Tetragonal TaMoO4 from first principles

TaMoO4 was modelled from TaNbO4 (I41md; itself made from NbO2 by substitution) by replacing Nb by Mo.

How was it computed?
Structure relaxed by PBEsol in the program VASP. Relaxed separately: the machine-learned potential PET-OMat-S.

Computing times, on virtual CPUs of a shared server
Method | k-points | One run
PBEsol (VASP) | 7×7×7 | 2.8 min on 2 CPUs
PET-OMat-S | n/a | under 1 s on 1 CPU
One run is the wall time to compute the 12-atom cell from scratch, at fixed geometry with those k-points, plus any analysis of its bands, orbitals and charges, which differs between methods.

Where are the atoms?
Tetragonal, I41md (No. 109), with a = 6.877 Å, c = 5.743 Å
O 8b (0.219, 0, 0.503), 8b (0.205, 0, 0.004)
Mo 4a (0, 0, 0.726)
Ta 4a (0, 0, 0.260)

Ta has 6 O at 2.03 to 2.05 Å; Mo has 6 O at 1.94 to 2.13 Å.

What does the calculation predict?
Property | Method and value
Formation energy (eV/atom) | PBEsol gives −2.390
Volume per atom (Å³) | PBEsol gives 11.32, PET-OMat-S gives 12.44
Bulk modulus (GPa) | PET-OMat-S gives 203

It has no band gap in PBEsol.

What is known of its stability?
At 0 K, PET-OMat-S finds no imaginary vibration at the zone centre.